Trigonal Cd2Hg2SeTe3 from first principles

The starting structure is that of CdTe (P6_3mc), with 1/2 of the Cd replaced by Hg and 1/4 of the Te replaced by Se in one ordered arrangement.

PBEsol: plane-wave DFT (Quantum ESPRESSO), gave the structure
PET-OMat-S: machine-learned potential, relaxed for itself

Computing times, on virtual CPUs of a shared server
Method | k-points | One run
PBEsol (Quantum ESPRESSO) | 6×6×2 | 2.1 min on 4 CPUs
PET-OMat-S | n/a | under 1 s on 1 CPU
One run is the wall time to compute the 8-atom cell from scratch, at fixed geometry with those k-points, plus any analysis of its bands, orbitals and charges, which differs between methods.

The crystal is trigonal (P3m1). Its primitive cell in extended XYZ format, in Å:
8
Lattice="4.536 0 0 -2.268 3.9283 0 0 0 14.869" pbc="T T T"
Se 0 0 13.963
Cd 0 0 3.677
Cd 2.268 1.309 7.483
Te 2.268 1.309 2.69
Te 0 0 6.494
Te 2.268 1.309 10.298
Hg 2.268 1.309 14.718
Hg 0 0 11.305

Cd has 4 Te at 2.80 to 2.82 Å.

Property | PBEsol | PET-OMat-S
Formation energy (eV/atom) | −0.245 | −0.308
Volume per atom (Å³) | 33.12 | 35.12
Bulk modulus (GPa) | n/a | 35
Highest TO phonon at Γ (cm⁻¹) | n/a | 155

It has no band gap in PBEsol. The force field Stillinger-Weber disagrees on the highest TO phonon at Γ, giving 204 cm⁻¹.

At 0 K, PBEsol in the program VASP finds no imaginary vibration at the zone centre.